Relaxed structures: In2CS

In In2CS, every In atom was replaced by Al, Ga or Tl. Each began in the structure of In2CS, and the atoms and the lattice relaxed within its symmetry.

Tl2CS (R-3m), held on the lattice of In2CS, relaxed in PBEsol (VASP):
{"group": "R-3m", "cell": {"a": 3.55, "c": 18.27}, "sites": [["C", "3a", 0, 0, 0], ["S", "3b", 0, 0, 0.5], ["Tl", "6c", 0, 0, 0.2632]]}
